Monoclinic Sr3CoNb2O9 from first principles

The starting structure is that of Ba3CoNb2O9 (C2/m), with Ba replaced by Sr.

VASP relaxed the atoms and the lattice in PBE+U, with PBE PAW potentials (O, Co, Sr_sv, Nb_pv), a 520 eV cutoff, Gaussian smearing of 0.05 eV, U = 3.32 eV on Co d and 5×5×3 k-points along the computed cell's own vectors. r2SCAN was run once at that geometry, with no U, from the same starting spins. The spins are collinear and spin–orbit coupling is left out, so no moment has an orbital part. An atom's moment is the part within a sphere round it, so the atoms' moments needn't add up to the cell's. In a test, such moments on V to Ni lay typically 0.2 to 0.4 μB from measured ordered moments.

Computing times, on virtual CPUs of a shared Intel Xeon server
Method | k-points | Work | Runs | Total CPU time
PBE+U (VASP) | 5×5×3 | 1 cell of 15 atoms, relaxed | 21 | 7.4 h
r2SCAN (VASP) | 5×5×3 | 1 cell of 15 atoms, fixed geometry | 1 | 74 min
A total includes any relaxation, mostly from another method's geometry, and further runs for band edges, spin states, other properties or references, whose cells and meshes can differ.

The relaxed crystal lies within 0.1 Å of the higher symmetry P321. In a test of crystals so near a higher symmetry, about one in twenty had stopped over 1 meV per atom short of its minimum. The PBE+U formation energy is against the pure elements, each relaxed by the same method but with no U on Co. It includes the fitted corrections of Wang et al. (2021) that the Materials Project uses: −0.687 eV for each O and −1.638 eV for each Co. In a test on known compounds, such values lay typically 0.05 eV per atom from measured enthalpies, and over 0.18 in one case of ten. It doesn't show whether the crystal is stable against other compounds.

The crystal is monoclinic (C2). Its 15-atom cell in extended XYZ format, in Å:
15
Lattice="4.9624 -2.8703 0.0061 4.9578 2.8624 0.0052 -0.0067 -0.0011 7.0496" pbc="T T T"
O 2.28 1.31 7.038
O 4.941 0.191 7.051
O 7.604 1.304 7.033
O 4.269 -1.349 4.749
O 1.681 -0.181 4.72
O 3.972 1.489 4.737
O 5.937 1.491 2.283
O 8.246 -0.185 2.297
O 5.654 -1.334 2.309
Co 0.01 -0.002 3.51
Sr 4.955 2.855 7.04
Sr 3.307 0.009 2.334
Sr 6.628 -0.023 4.698
Nb 3.309 -0.012 5.773
Nb 6.617 -0.008 1.259

Spin moments in μB, in the same order of atoms:
PBE+U: 0.00 0.00 0.00 0.03 0.03 0.03 0.03 0.03 0.03 2.73 0.00 0.00 0.00 0.03 0.03
r2SCAN: 0.01 0.01 0.01 0.05 0.06 0.05 0.06 0.05 0.06 2.70 0.00 0.00 0.00 −0.01 −0.01

Property | Method and value
Net spin moment of the 15-atom cell | PBE+U gives 3.00 μB, r2SCAN gives 3.00 μB
Formation energy | PBE+U gives −3.035 eV/atom
Volume | PBE+U gives 13.36 Å³ per atom

In PBE+U the state given has parallel spins, and a gap at the computed k-points. Its spins started with sizes of 4 μB on Co and 0.6 μB on Nb. The crystal was relaxed from a start with parallel spins. No other order was tried, so the true one is left open. While the symmetry was kept, the lowest of these states had partly filled d levels and no gap. So it was relaxed again with no symmetry, which lets the d orbitals fill otherwise. That lowered it by 44 meV per atom, and gave the structure and values here. The orders weren't compared again. Any distortions of under 0.02 Å were then averaged out. The crystal started in the space group C2/m and ended in C2. That change may belong to this one state at 0 K, and need not be seen in a sample.